Cs2Mg4Se3S (Amm2)

Cs2Mg4Se3S was modelled from CsCo2Se2 (I4/mmm) by replacing 25% of the Se by S in an ordered pattern, then replacing Co by Mg.

The geometry is from PBEsol (our DFT code, 420 eV cutoff) under symmetry constraints. Values from the hybrid HSE06 (our DFT code) follow a separate relaxation.

Computing times, on virtual CPUs of a shared AMD EPYC server
Method | k-points | One run
PBEsol (our DFT code) | 6×6×6 | 72 s on 1 CPU
r2SCAN (our DFT code) | 6×6×6 | 80 s on 1 CPU
HSE06 (our DFT code) | 6×6×6 | 3.6 min on 12 CPUs
HSE06 (VASP) | 6×6×6 | not given
One run is the wall time to compute the 10-atom cell from scratch, at fixed geometry with those k-points, plus any analysis of its bands, orbitals and charges, which differs between methods. HSE06 (VASP) takes its exact exchange from every second k-point along each axis.

A machine-learned potential finds that this structure, once disturbed, distorts and gains at least 96 meV per atom. The formation energy's elemental references include the S8 molecule. HSE06 tends to make a metal's bands too wide and its moments too large, so a GGA is often nearer to measurement. The density of states is a broadened average over interpolated bands, and can be 20% or more from the value at the Fermi level itself.

Property | Method and value
Formation energy (eV/atom) | PBEsol gives −0.963, HSE06 gives −1.045
Volume per atom (Å³) | PBEsol gives 29.48, HSE06 gives 31.01
Density of states at E_F (states/eV per atom) | PBEsol gives 0.48, HSE06 gives 0.21
Highest phonon at Γ (cm⁻¹) | PBEsol gives 338

It has no band gap in PBEsol. It has none in HSE06 either. GAM in the program VASP disagrees on the formation energy, giving −0.588 eV/atom. Local-orbital PBEsol in the program CP2K has no result, as it failed a test of convergence. The machine-learned potential SevenNet-l3i5 has no result, as it relaxes the crystal to another structure.

At 0 K, PBEsol finds it unstable, with imaginary vibration at the zone centre (down to 35i cm⁻¹).

The crystal is orthorhombic (Amm2). Its primitive cell in JSON:
{"lattice_angstrom": [[-4.4625, 4.4625, 0.0], [-4.4717, -4.4717, 0.0], [-2.2358, -2.2358, 7.3856]], "species": ["Mg", "Mg", "Mg", "Mg", "S", "Se", "Se", "Se", "Cs", "Cs"], "fractional": [[0.7621, 0.0129, 0.5083], [0.2379, 0.4787, 0.5083], [0.7621, 0.4787, 0.5083], [0.2379, 0.0129, 0.5083], [0.0, 0.6723, 0.6554], [0.5, 0.1443, 0.7115], [0.5, 0.832, 0.336], [0.0, 0.3664, 0.2672], [0.0, 0.9982, 0.0036], [0.5, 0.5035, 0.993]]}